Relaxed structures: CoSe

A uniaxial stress strained CoSe along [0001]. Positive strain is tensile. The atoms and the rest of the lattice relaxed, so that the only stress is the imposed one.

CoSe (P63/mmc), +0.5% uniaxial strain along [0001], relaxed in PBEsol (GPAW):
{"group": "P6_3/mmc", "cell": {"a": 3.549, "c": 5.14}, "sites": [["Co", "2a", 0, 0, 0], ["Se", "2c", "1/3", "2/3", 0.25]]}

CoSe (P63/mmc), +1% uniaxial strain along [0001], relaxed in PBEsol (GPAW):
{"group": "P6_3/mmc", "cell": {"a": 3.544, "c": 5.166}, "sites": [["Co", "2a", 0, 0, 0], ["Se", "2c", "1/3", "2/3", 0.25]]}

CoSe (P63/mmc), +1.5% uniaxial strain along [0001], relaxed in PBEsol (GPAW):
{"group": "P6_3/mmc", "cell": {"a": 3.538, "c": 5.191}, "sites": [["Co", "2a", 0, 0, 0], ["Se", "2c", "1/3", "2/3", 0.25]]}

CoSe (P63/mmc), +1.5% uniaxial strain along [0001], other dimensions held, relaxed in PBEsol (GPAW):
{"group": "P6_3/mmc", "cell": {"a": 3.555, "c": 5.191}, "sites": [["Co", "2a", 0, 0, 0], ["Se", "2c", "1/3", "2/3", 0.25]]}
